Relaxed structures: Pb2CdSnSe2S2

Biaxial strain was applied to Pb2CdSnSe2S2 in the (100) plane. Positive strain is tensile. Indices refer to the conventional cell of the ordered crystal (Pm). The atoms and the rest of the lattice relaxed, so that the only stress is the imposed one.

Pb2CdSnSe2S2 (Pm), relaxed in r2SCAN (GPAW) (doubtful):
{"group": "Pm", "cell": {"a": 7.283, "b": 4.178, "c": 20.324, "beta": 90.25}, "sites": [["Cd", "1b", 0.1762, 0.5, 0.6693], ["Cd", "1b", 0.5016, 0.5, 0.988], ["Cd", "1b", 0.8332, 0.5, 0.3361], ["Pb", "1a", 0.3333, 0, 0.336], ["Pb", "1a", 0.6727, 0, 0.6693], ["Pb", "1a", 0.9993, 0, 0.991], ["Pb", "1b", 0.1673, 0.5, 0.1626], ["Pb", "1b", 0.5001, 0.5, 0.5067], ["Pb", "1b", 0.8456, 0.5, 0.8293], ["S", "1a", 0.0041, 0, 0.7478], ["S", "1a", 0.3149, 0, 0.5924], ["S", "1a", 0.6379, 0, 0.9158], ["S", "1b", 0.1787, 0.5, 0.9113], ["S", "1b", 0.4794, 0.5, 0.7477], ["S", "1b", 0.8649, 0.5, 0.5947], ["Se", "1a", 0.3391, 0, 0.0724], ["Se", "1a", 0.6788, 0, 0.4165], ["Se", "1a", 0.9767, 0, 0.2564], ["Se", "1b", 0.1608, 0.5, 0.4244], ["Se", "1b", 0.5078, 0.5, 0.2496], ["Se", "1b", 0.815, 0.5, 0.0759], ["Sn", "1a", 0.0085, 0, 0.5127], ["Sn", "1a", 0.339, 0, 0.8305], ["Sn", "1a", 0.6654, 0, 0.1635]]}

Pb2CdSnSe2S2 (Pm), relaxed in SOGGA11 (VASP):
{"group": "Pm", "cell": {"a": 7.225, "b": 4.146, "c": 20.017, "beta": 90.17}, "sites": [["Cd", "1b", 0.167, 0.5, 0.6706], ["Cd", "1b", 0.4985, 0.5, 0.9885], ["Cd", "1b", 0.8334, 0.5, 0.3372], ["Pb", "1a", 0.0011, 0, 0.9901], ["Pb", "1a", 0.3332, 0, 0.3367], ["Pb", "1a", 0.667, 0, 0.6699], ["Pb", "1b", 0.1663, 0.5, 0.1632], ["Pb", "1b", 0.4995, 0.5, 0.5103], ["Pb", "1b", 0.833, 0.5, 0.83], ["S", "1a", 0.015, 0, 0.7463], ["S", "1a", 0.316, 0, 0.5941], ["S", "1a", 0.6499, 0, 0.9137], ["S", "1b", 0.1819, 0.5, 0.9094], ["S", "1b", 0.4858, 0.5, 0.7496], ["S", "1b", 0.8501, 0.5, 0.5903], ["Se", "1a", 0.3485, 0, 0.0723], ["Se", "1a", 0.681, 0, 0.4195], ["Se", "1a", 0.9841, 0, 0.2545], ["Se", "1b", 0.1544, 0.5, 0.4238], ["Se", "1b", 0.5133, 0.5, 0.2498], ["Se", "1b", 0.8198, 0.5, 0.0761], ["Sn", "1a", 0.0015, 0, 0.5112], ["Sn", "1a", 0.3331, 0, 0.8297], ["Sn", "1a", 0.6665, 0, 0.1632]]}

Pb2CdSnSe2S2 (Pm), -1.6% biaxial strain in the (100) plane, relaxed in r2SCAN (VASP):
{"group": "Pm", "cell": {"a": 7.394, "b": 4.117, "c": 20.04, "beta": 90.82}, "sites": [["Cd", "1b", 0.1701, 0.5, 0.671], ["Cd", "1b", 0.5025, 0.5, 0.9888], ["Cd", "1b", 0.8324, 0.5, 0.3374], ["Pb", "1a", 0.0027, 0, 0.9906], ["Pb", "1a", 0.3323, 0, 0.3364], ["Pb", "1a", 0.6691, 0, 0.6693], ["Pb", "1b", 0.1676, 0.5, 0.1632], ["Pb", "1b", 0.496, 0.5, 0.5087], ["Pb", "1b", 0.8401, 0.5, 0.8297], ["S", "1a", 0.0069, 0, 0.7463], ["S", "1a", 0.3102, 0, 0.5938], ["S", "1a", 0.641, 0, 0.9146], ["S", "1b", 0.1852, 0.5, 0.9104], ["S", "1b", 0.4874, 0.5, 0.7482], ["S", "1b", 0.859, 0.5, 0.5915], ["Se", "1a", 0.3423, 0, 0.0719], ["Se", "1a", 0.6768, 0, 0.4176], ["Se", "1a", 0.9777, 0, 0.256], ["Se", "1b", 0.1598, 0.5, 0.4232], ["Se", "1b", 0.5111, 0.5, 0.2489], ["Se", "1b", 0.8205, 0.5, 0.0754], ["Sn", "1a", 0.0037, 0, 0.5124], ["Sn", "1a", 0.3388, 0, 0.8309], ["Sn", "1a", 0.6668, 0, 0.1637]]}

Pb2CdSnSe2S2 (Pm), -1.6% biaxial strain in the (100) plane, relaxed in PBEsol (VASP):
{"group": "Pm", "cell": {"a": 7.323, "b": 4.072, "c": 19.735, "beta": 90.94}, "sites": [["Cd", "1b", 0.1671, 0.5, 0.6708], ["Cd", "1b", 0.5006, 0.5, 0.988], ["Cd", "1b", 0.8327, 0.5, 0.3373], ["Pb", "1a", 0.0019, 0, 0.9902], ["Pb", "1a", 0.3328, 0, 0.3367], ["Pb", "1a", 0.6669, 0, 0.6697], ["Pb", "1b", 0.167, 0.5, 0.163], ["Pb", "1b", 0.4969, 0.5, 0.51], ["Pb", "1b", 0.8349, 0.5, 0.8298], ["S", "1a", 0.014, 0, 0.746], ["S", "1a", 0.3137, 0, 0.5947], ["S", "1a", 0.6473, 0, 0.9145], ["S", "1b", 0.1832, 0.5, 0.9099], ["S", "1b", 0.4856, 0.5, 0.7488], ["S", "1b", 0.853, 0.5, 0.591], ["Se", "1a", 0.3479, 0, 0.0714], ["Se", "1a", 0.6804, 0, 0.4185], ["Se", "1a", 0.9823, 0, 0.2558], ["Se", "1b", 0.1563, 0.5, 0.4233], ["Se", "1b", 0.5126, 0.5, 0.2499], ["Se", "1b", 0.8209, 0.5, 0.0756], ["Sn", "1a", 0.0014, 0, 0.5117], ["Sn", "1a", 0.3339, 0, 0.8298], ["Sn", "1a", 0.6667, 0, 0.1633]]}

Pb2CdSnSe2S2 (Pm), -1.6% biaxial strain in the (100) plane, relaxed in SOGGA11 (VASP):
{"group": "Pm", "cell": {"a": 7.356, "b": 4.08, "c": 19.701, "beta": 91.12}, "sites": [["Cd", "1b", 0.1661, 0.5, 0.6709], ["Cd", "1b", 0.5, 0.5, 0.9884], ["Cd", "1b", 0.8324, 0.5, 0.3374], ["Pb", "1a", 0.0026, 0, 0.9896], ["Pb", "1a", 0.333, 0, 0.3367], ["Pb", "1a", 0.6666, 0, 0.6697], ["Pb", "1b", 0.1665, 0.5, 0.1633], ["Pb", "1b", 0.4974, 0.5, 0.5109], ["Pb", "1b", 0.8335, 0.5, 0.83], ["S", "1a", 0.0148, 0, 0.7465], ["S", "1a", 0.3141, 0, 0.5944], ["S", "1a", 0.6492, 0, 0.9134], ["S", "1b", 0.1835, 0.5, 0.909], ["S", "1b", 0.4867, 0.5, 0.7497], ["S", "1b", 0.8501, 0.5, 0.5901], ["Se", "1a", 0.3488, 0, 0.0722], ["Se", "1a", 0.6802, 0, 0.42], ["Se", "1a", 0.9836, 0, 0.2545], ["Se", "1b", 0.1545, 0.5, 0.4239], ["Se", "1b", 0.5137, 0.5, 0.2495], ["Se", "1b", 0.8215, 0.5, 0.076], ["Sn", "1a", 0.0003, 0, 0.5113], ["Sn", "1a", 0.3339, 0, 0.8295], ["Sn", "1a", 0.6671, 0, 0.163]]}

Pb2CdSnSe2S2 (Pm), -0.8% biaxial strain in the (100) plane, relaxed in r2SCAN (VASP):
{"group": "Pm", "cell": {"a": 7.337, "b": 4.151, "c": 20.203, "beta": 90.51}, "sites": [["Cd", "1b", 0.1721, 0.5, 0.6705], ["Cd", "1b", 0.5018, 0.5, 0.9886], ["Cd", "1b", 0.8329, 0.5, 0.3369], ["Pb", "1a", 0.0012, 0, 0.9908], ["Pb", "1a", 0.3326, 0, 0.3363], ["Pb", "1a", 0.6703, 0, 0.6693], ["Pb", "1b", 0.1673, 0.5, 0.163], ["Pb", "1b", 0.498, 0.5, 0.5078], ["Pb", "1b", 0.841, 0.5, 0.8294], ["S", "1a", 0.0062, 0, 0.7468], ["S", "1a", 0.3122, 0, 0.5933], ["S", "1a", 0.6407, 0, 0.9149], ["S", "1b", 0.1833, 0.5, 0.9109], ["S", "1b", 0.4853, 0.5, 0.7482], ["S", "1b", 0.8608, 0.5, 0.5926], ["Se", "1a", 0.3409, 0, 0.0722], ["Se", "1a", 0.6775, 0, 0.4172], ["Se", "1a", 0.9774, 0, 0.256], ["Se", "1b", 0.16, 0.5, 0.4235], ["Se", "1b", 0.5099, 0.5, 0.2491], ["Se", "1b", 0.8182, 0.5, 0.0755], ["Sn", "1a", 0.0058, 0, 0.5126], ["Sn", "1a", 0.3387, 0, 0.8309], ["Sn", "1a", 0.666, 0, 0.1636]]}

Pb2CdSnSe2S2 (Pm), -0.8% biaxial strain in the (100) plane, relaxed in PBEsol (VASP):
{"group": "Pm", "cell": {"a": 7.262, "b": 4.105, "c": 19.895, "beta": 90.56}, "sites": [["Cd", "1b", 0.1676, 0.5, 0.6707], ["Cd", "1b", 0.4997, 0.5, 0.9879], ["Cd", "1b", 0.8331, 0.5, 0.337], ["Pb", "1a", 0.0009, 0, 0.9905], ["Pb", "1a", 0.3331, 0, 0.3368], ["Pb", "1a", 0.6672, 0, 0.6698], ["Pb", "1b", 0.1667, 0.5, 0.1629], ["Pb", "1b", 0.4981, 0.5, 0.5096], ["Pb", "1b", 0.8346, 0.5, 0.8297], ["S", "1a", 0.014, 0, 0.7461], ["S", "1a", 0.3153, 0, 0.5945], ["S", "1a", 0.6479, 0, 0.9146], ["S", "1b", 0.1821, 0.5, 0.9102], ["S", "1b", 0.4847, 0.5, 0.7487], ["S", "1b", 0.8534, 0.5, 0.5913], ["Se", "1a", 0.3476, 0, 0.0715], ["Se", "1a", 0.6812, 0, 0.4183], ["Se", "1a", 0.9827, 0, 0.2558], ["Se", "1b", 0.1563, 0.5, 0.4233], ["Se", "1b", 0.5123, 0.5, 0.25], ["Se", "1b", 0.8197, 0.5, 0.0756], ["Sn", "1a", 0.0023, 0, 0.5118], ["Sn", "1a", 0.3333, 0, 0.8299], ["Sn", "1a", 0.6661, 0, 0.1634]]}

Pb2CdSnSe2S2 (Pm), -0.8% biaxial strain in the (100) plane, relaxed in SOGGA11 (VASP):
{"group": "Pm", "cell": {"a": 7.291, "b": 4.113, "c": 19.86, "beta": 90.65}, "sites": [["Cd", "1b", 0.1665, 0.5, 0.6708], ["Cd", "1b", 0.4994, 0.5, 0.9884], ["Cd", "1b", 0.8329, 0.5, 0.3373], ["Pb", "1a", 0.0019, 0, 0.9898], ["Pb", "1a", 0.3331, 0, 0.3367], ["Pb", "1a", 0.6667, 0, 0.6698], ["Pb", "1b", 0.1665, 0.5, 0.1632], ["Pb", "1b", 0.4984, 0.5, 0.5106], ["Pb", "1b", 0.8333, 0.5, 0.8299], ["S", "1a", 0.0149, 0, 0.7464], ["S", "1a", 0.315, 0, 0.5943], ["S", "1a", 0.6496, 0, 0.9136], ["S", "1b", 0.1826, 0.5, 0.9092], ["S", "1b", 0.4862, 0.5, 0.7497], ["S", "1b", 0.85, 0.5, 0.5902], ["Se", "1a", 0.3487, 0, 0.0722], ["Se", "1a", 0.6806, 0, 0.4198], ["Se", "1a", 0.9839, 0, 0.2545], ["Se", "1b", 0.1545, 0.5, 0.4239], ["Se", "1b", 0.5134, 0.5, 0.2496], ["Se", "1b", 0.8206, 0.5, 0.076], ["Sn", "1a", 0.0009, 0, 0.5113], ["Sn", "1a", 0.3335, 0, 0.8296], ["Sn", "1a", 0.6669, 0, 0.1631]]}

Pb2CdSnSe2S2 (Pm), +0.8% biaxial strain in the (100) plane, relaxed in r2SCAN (VASP):
{"group": "Pm", "cell": {"a": 7.239, "b": 4.218, "c": 20.529, "beta": 90.12}, "sites": [["Cd", "1b", 0.1794, 0.5, 0.3311], ["Cd", "1b", 0.5004, 0.5, 0.0116], ["Cd", "1b", 0.8313, 0.5, 0.6646], ["Pb", "1a", 0.3332, 0, 0.6638], ["Pb", "1a", 0.674, 0, 0.3303], ["Pb", "1a", 0.9964, 0, 0.0081], ["Pb", "1b", 0.1655, 0.5, 0.8373], ["Pb", "1b", 0.5015, 0.5, 0.4947], ["Pb", "1b", 0.8457, 0.5, 0.1702], ["S", "1a", 0.0016, 0, 0.2509], ["S", "1a", 0.3205, 0, 0.4095], ["S", "1a", 0.6362, 0, 0.0835], ["S", "1b", 0.1764, 0.5, 0.089], ["S", "1b", 0.4767, 0.5, 0.2534], ["S", "1b", 0.8718, 0.5, 0.4036], ["Se", "1a", 0.3371, 0, 0.9271], ["Se", "1a", 0.6812, 0, 0.5849], ["Se", "1a", 0.9767, 0, 0.7439], ["Se", "1b", 0.1633, 0.5, 0.5753], ["Se", "1b", 0.5061, 0.5, 0.7511], ["Se", "1b", 0.8126, 0.5, 0.9244], ["Sn", "1a", 0.0117, 0, 0.4864], ["Sn", "1a", 0.337, 0, 0.1689], ["Sn", "1a", 0.6634, 0, 0.8362]]}

Pb2CdSnSe2S2 (Pm), +0.8% biaxial strain in the (100) plane, relaxed in PBEsol (VASP):
{"group": "Pm", "cell": {"a": 7.137, "b": 4.171, "c": 20.216, "beta": 90.2}, "sites": [["Cd", "1b", 0.1688, 0.5, 0.3297], ["Cd", "1b", 0.4975, 0.5, 0.0121], ["Cd", "1b", 0.8341, 0.5, 0.6635], ["Pb", "1a", 0.3337, 0, 0.6631], ["Pb", "1a", 0.6679, 0, 0.3301], ["Pb", "1a", 0.9985, 0, 0.009], ["Pb", "1b", 0.1657, 0.5, 0.8372], ["Pb", "1b", 0.501, 0.5, 0.4913], ["Pb", "1b", 0.834, 0.5, 0.1703], ["S", "1a", 0.0132, 0, 0.2535], ["S", "1a", 0.3185, 0, 0.4063], ["S", "1a", 0.6486, 0, 0.0852], ["S", "1b", 0.1805, 0.5, 0.0894], ["S", "1b", 0.4827, 0.5, 0.2518], ["S", "1b", 0.8556, 0.5, 0.4079], ["Se", "1a", 0.3466, 0, 0.928], ["Se", "1a", 0.6829, 0, 0.5822], ["Se", "1a", 0.9833, 0, 0.7443], ["Se", "1b", 0.1567, 0.5, 0.5767], ["Se", "1b", 0.5119, 0.5, 0.7497], ["Se", "1b", 0.8169, 0.5, 0.9245], ["Sn", "1a", 0.0046, 0, 0.4881], ["Sn", "1a", 0.332, 0, 0.1699], ["Sn", "1a", 0.6648, 0, 0.8364]]}

Pb2CdSnSe2S2 (Pm), +0.8% biaxial strain in the (100) plane, relaxed in SOGGA11 (VASP):
{"group": "Pm", "cell": {"a": 7.154, "b": 4.18, "c": 20.18, "beta": 90.32}, "sites": [["Cd", "1b", 0.1672, 0.5, 0.3295], ["Cd", "1b", 0.4976, 0.5, 0.0114], ["Cd", "1b", 0.8334, 0.5, 0.663], ["Pb", "1a", 0.0005, 0, 0.0097], ["Pb", "1a", 0.3335, 0, 0.6633], ["Pb", "1a", 0.6671, 0, 0.3302], ["Pb", "1b", 0.1658, 0.5, 0.8368], ["Pb", "1b", 0.5002, 0.5, 0.49], ["Pb", "1b", 0.8331, 0.5, 0.17], ["S", "1a", 0.0148, 0, 0.2537], ["S", "1a", 0.3171, 0, 0.4061], ["S", "1a", 0.6502, 0, 0.0861], ["S", "1b", 0.181, 0.5, 0.0904], ["S", "1b", 0.4851, 0.5, 0.2505], ["S", "1b", 0.8504, 0.5, 0.4095], ["Se", "1a", 0.3485, 0, 0.9277], ["Se", "1a", 0.6818, 0, 0.5807], ["Se", "1a", 0.9847, 0, 0.7455], ["Se", "1b", 0.1544, 0.5, 0.5763], ["Se", "1b", 0.5135, 0.5, 0.75], ["Se", "1b", 0.8192, 0.5, 0.9238], ["Sn", "1a", 0.0019, 0, 0.4889], ["Sn", "1a", 0.3329, 0, 0.1703], ["Sn", "1a", 0.6661, 0, 0.8368]]}

Pb2CdSnSe2S2 (Pm), +1.6% biaxial strain in the (100) plane, relaxed in r2SCAN (VASP) (doubtful):
{"group": "Pm", "cell": {"a": 7.186, "b": 4.251, "c": 20.692, "beta": 90.43}, "sites": [["Cd", "1b", 0.1657, 0.5, 0.3238], ["Cd", "1b", 0.4959, 0.5, 0.0084], ["Cd", "1b", 0.8299, 0.5, 0.6634], ["Pb", "1a", 0.3349, 0, 0.6614], ["Pb", "1a", 0.6672, 0, 0.3292], ["Pb", "1a", 0.9924, 0, 0.0055], ["Pb", "1b", 0.1637, 0.5, 0.8359], ["Pb", "1b", 0.4983, 0.5, 0.4934], ["Pb", "1b", 0.8372, 0.5, 0.1672], ["S", "1a", 0.3295, 0, 0.4147], ["S", "1a", 0.6377, 0, 0.0852], ["S", "1a", 0.9999, 0, 0.2513], ["S", "1b", 0.1789, 0.5, 0.0922], ["S", "1b", 0.4772, 0.5, 0.2577], ["S", "1b", 0.8841, 0.5, 0.4041], ["Se", "1a", 0.3392, 0, 0.9295], ["Se", "1a", 0.6879, 0, 0.5891], ["Se", "1a", 0.9811, 0, 0.7468], ["Se", "1b", 0.1692, 0.5, 0.577], ["Se", "1b", 0.5096, 0.5, 0.7534], ["Se", "1b", 0.8155, 0.5, 0.9267], ["Sn", "1a", 0.0129, 0, 0.4838], ["Sn", "1a", 0.3305, 0, 0.1663], ["Sn", "1a", 0.6618, 0, 0.8338]]}

Pb2CdSnSe2S2 (Pm), +1.6% biaxial strain in the (100) plane, relaxed in PBEsol (VASP):
{"group": "Pm", "cell": {"a": 7.073, "b": 4.204, "c": 20.377, "beta": 90.58}, "sites": [["Cd", "1b", 0.1695, 0.5, 0.3299], ["Cd", "1b", 0.4964, 0.5, 0.0119], ["Cd", "1b", 0.8346, 0.5, 0.6637], ["Pb", "1a", 0.3341, 0, 0.6631], ["Pb", "1a", 0.6683, 0, 0.3301], ["Pb", "1a", 0.9972, 0, 0.0086], ["Pb", "1b", 0.1651, 0.5, 0.8372], ["Pb", "1b", 0.5025, 0.5, 0.4918], ["Pb", "1b", 0.8336, 0.5, 0.1702], ["S", "1a", 0.0123, 0, 0.2532], ["S", "1a", 0.3206, 0, 0.4068], ["S", "1a", 0.6486, 0, 0.085], ["S", "1b", 0.1798, 0.5, 0.0892], ["S", "1b", 0.4814, 0.5, 0.2522], ["S", "1b", 0.8573, 0.5, 0.4073], ["Se", "1a", 0.3458, 0, 0.9277], ["Se", "1a", 0.6839, 0, 0.5825], ["Se", "1a", 0.9836, 0, 0.7443], ["Se", "1b", 0.1572, 0.5, 0.5766], ["Se", "1b", 0.5117, 0.5, 0.7497], ["Se", "1b", 0.8153, 0.5, 0.9247], ["Sn", "1a", 0.006, 0, 0.488], ["Sn", "1a", 0.3311, 0, 0.1699], ["Sn", "1a", 0.6641, 0, 0.8363]]}

Pb2CdSnSe2S2 (Pm), +1.6% biaxial strain in the (100) plane, relaxed in SOGGA11 (VASP):
{"group": "Pm", "cell": {"a": 7.085, "b": 4.213, "c": 20.341, "beta": 90.82}, "sites": [["Cd", "1b", 0.1679, 0.5, 0.3299], ["Cd", "1b", 0.4971, 0.5, 0.0112], ["Cd", "1b", 0.8342, 0.5, 0.6633], ["Pb", "1a", 0.3336, 0, 0.6632], ["Pb", "1a", 0.6675, 0, 0.3301], ["Pb", "1a", 0.9995, 0, 0.0094], ["Pb", "1b", 0.1658, 0.5, 0.8369], ["Pb", "1b", 0.502, 0.5, 0.4905], ["Pb", "1b", 0.8327, 0.5, 0.17], ["S", "1a", 0.0147, 0, 0.2537], ["S", "1a", 0.318, 0, 0.4063], ["S", "1a", 0.6503, 0, 0.0861], ["S", "1b", 0.1812, 0.5, 0.0901], ["S", "1b", 0.4849, 0.5, 0.2506], ["S", "1b", 0.8511, 0.5, 0.4093], ["Se", "1a", 0.3474, 0, 0.9273], ["Se", "1a", 0.682, 0, 0.581], ["Se", "1a", 0.9843, 0, 0.7454], ["Se", "1b", 0.1547, 0.5, 0.5763], ["Se", "1b", 0.5128, 0.5, 0.7501], ["Se", "1b", 0.8175, 0.5, 0.924], ["Sn", "1a", 0.0031, 0, 0.4888], ["Sn", "1a", 0.3323, 0, 0.1701], ["Sn", "1a", 0.6656, 0, 0.8365]]}

Pb2CdSnSe2S2 (Pm), +1.6% biaxial strain in the (100) plane, other dimensions held, relaxed in r2SCAN (VASP):
{"group": "Pm", "cell": {"a": 7.288, "b": 4.251, "c": 20.692, "beta": 90.23}, "sites": [["Cd", "1b", 0.2041, 0.5, 0.6624], ["Cd", "1b", 0.4986, 0.5, 0.9853], ["Cd", "1b", 0.8185, 0.5, 0.329], ["Pb", "1a", 0.3303, 0, 0.334], ["Pb", "1a", 0.694, 0, 0.6699], ["Pb", "1a", 0.9932, 0, 0.9908], ["Pb", "1b", 0.1599, 0.5, 0.1602], ["Pb", "1b", 0.5121, 0.5, 0.5006], ["Pb", "1b", 0.8511, 0.5, 0.8302], ["S", "1a", 0.3303, 0, 0.589], ["S", "1a", 0.6291, 0, 0.9194], ["S", "1a", 0.9972, 0, 0.7553], ["S", "1b", 0.1656, 0.5, 0.9153], ["S", "1b", 0.4664, 0.5, 0.7491], ["S", "1b", 0.8847, 0.5, 0.6039], ["Se", "1a", 0.3295, 0, 0.075], ["Se", "1a", 0.6836, 0, 0.4128], ["Se", "1a", 0.972, 0, 0.2569], ["Se", "1b", 0.168, 0.5, 0.4295], ["Se", "1b", 0.4932, 0.5, 0.2504], ["Se", "1b", 0.8003, 0.5, 0.078], ["Sn", "1a", 0.0239, 0, 0.5128], ["Sn", "1a", 0.3371, 0, 0.8291], ["Sn", "1a", 0.6572, 0, 0.161]]}

Pb2CdSnSe2S2 (Pm), +1.6% biaxial strain in the (100) plane, other dimensions held, relaxed in PBEsol (VASP):
{"group": "Pm", "cell": {"a": 7.2, "b": 4.204, "c": 20.376, "beta": 90.17}, "sites": [["Cd", "1b", 0.17, 0.5, 0.67], ["Cd", "1b", 0.498, 0.5, 0.9876], ["Cd", "1b", 0.8338, 0.5, 0.3363], ["Pb", "1a", 0.3341, 0, 0.3368], ["Pb", "1a", 0.6685, 0, 0.6699], ["Pb", "1a", 0.9974, 0, 0.9913], ["Pb", "1b", 0.1659, 0.5, 0.1626], ["Pb", "1b", 0.5008, 0.5, 0.5081], ["Pb", "1b", 0.8362, 0.5, 0.8296], ["S", "1a", 0.0105, 0, 0.7475], ["S", "1a", 0.3204, 0, 0.5928], ["S", "1a", 0.6468, 0, 0.9152], ["S", "1b", 0.1792, 0.5, 0.9108], ["S", "1b", 0.4795, 0.5, 0.7473], ["S", "1b", 0.8599, 0.5, 0.5932], ["Se", "1a", 0.3448, 0, 0.0724], ["Se", "1a", 0.6835, 0, 0.4174], ["Se", "1a", 0.9827, 0, 0.256], ["Se", "1b", 0.1585, 0.5, 0.4235], ["Se", "1b", 0.5112, 0.5, 0.2502], ["Se", "1b", 0.8156, 0.5, 0.0754], ["Sn", "1a", 0.0064, 0, 0.5122], ["Sn", "1a", 0.3318, 0, 0.8301], ["Sn", "1a", 0.6644, 0, 0.1637]]}

Pb2CdSnSe2S2 (Pm), +1.6% biaxial strain in the (100) plane, other dimensions held, relaxed in SOGGA11 (VASP):
{"group": "Pm", "cell": {"a": 7.226, "b": 4.213, "c": 20.34, "beta": 90.17}, "sites": [["Cd", "1b", 0.1676, 0.5, 0.6705], ["Cd", "1b", 0.4976, 0.5, 0.9887], ["Cd", "1b", 0.8336, 0.5, 0.3369], ["Pb", "1a", 0.0002, 0, 0.9906], ["Pb", "1a", 0.3335, 0, 0.3367], ["Pb", "1a", 0.6673, 0, 0.6698], ["Pb", "1b", 0.166, 0.5, 0.1632], ["Pb", "1b", 0.5006, 0.5, 0.5097], ["Pb", "1b", 0.8332, 0.5, 0.8301], ["S", "1a", 0.0143, 0, 0.7465], ["S", "1a", 0.3175, 0, 0.5936], ["S", "1a", 0.6501, 0, 0.9138], ["S", "1b", 0.1813, 0.5, 0.9098], ["S", "1b", 0.4845, 0.5, 0.7493], ["S", "1b", 0.8516, 0.5, 0.5905], ["Se", "1a", 0.3478, 0, 0.0726], ["Se", "1a", 0.6816, 0, 0.4192], ["Se", "1a", 0.9845, 0, 0.2544], ["Se", "1b", 0.1542, 0.5, 0.4235], ["Se", "1b", 0.5138, 0.5, 0.25], ["Se", "1b", 0.8181, 0.5, 0.0762], ["Sn", "1a", 0.0026, 0, 0.5112], ["Sn", "1a", 0.3327, 0, 0.8298], ["Sn", "1a", 0.6659, 0, 0.1634]]}
